Relaxed structures: Ni2AlSb

Biaxial strain was applied to Ni2AlSb in the (100) plane. Positive strain is tensile. Indices refer to the conventional cell of the ordered crystal (Pmm2). On the tetragonal axes of the simpler crystal in which Al and Ni aren't told apart, (100) is of the type {100}. The atoms and the rest of the lattice relaxed, so that the only stress is the imposed one.

Ni2AlSb (P4mm), -3% biaxial strain in the (100) plane, relaxed in PBE (VASP):
{"group": "Pmm2", "cell": {"a": 3.323, "b": 3.587, "c": 4.963}, "sites": [["Al", "1a", 0, 0, 0.1742], ["Ni", "1a", 0, 0, 0.6496], ["Ni", "1d", 0.5, 0.5, 0.3403], ["Sb", "1d", 0.5, 0.5, 0.8358]]}

Ni2AlSb (P4mm), -1.5% biaxial strain in the (100) plane, relaxed in PBE (VASP):
{"group": "Pmm2", "cell": {"a": 3.374, "b": 3.51, "c": 5.04}, "sites": [["Al", "1a", 0, 0, 0.1763], ["Ni", "1a", 0, 0, 0.6486], ["Ni", "1d", 0.5, 0.5, 0.3398], ["Sb", "1d", 0.5, 0.5, 0.8353]]}

Ni2AlSb (P4mm), +1.5% biaxial strain in the (100) plane, relaxed in PBE (VASP):
{"group": "Pmm2", "cell": {"a": 3.338, "b": 3.477, "c": 5.194}, "sites": [["Al", "1a", 0, 0, 0.819], ["Ni", "1a", 0, 0, 0.3546], ["Ni", "1d", 0.5, 0.5, 0.6611], ["Sb", "1d", 0.5, 0.5, 0.1654]]}

Ni2AlSb (P4mm), +3% biaxial strain in the (100) plane, relaxed in PBE (VASP):
{"group": "Pmm2", "cell": {"a": 3.251, "b": 3.528, "c": 5.27}, "sites": [["Al", "1a", 0, 0, 0.8161], ["Ni", "1a", 0, 0, 0.3568], ["Ni", "1d", 0.5, 0.5, 0.6613], ["Sb", "1d", 0.5, 0.5, 0.1659]]}

Ni2AlSb (P4mm), +3% biaxial strain in the (100) plane, other dimensions held, relaxed in PBE (VASP):
{"group": "Pmm2", "cell": {"a": 3.426, "b": 3.528, "c": 5.27}, "sites": [["Al", "1a", 0, 0, 0.8165], ["Ni", "1a", 0, 0, 0.351], ["Ni", "1d", 0.5, 0.5, 0.6642], ["Sb", "1d", 0.5, 0.5, 0.1683]]}
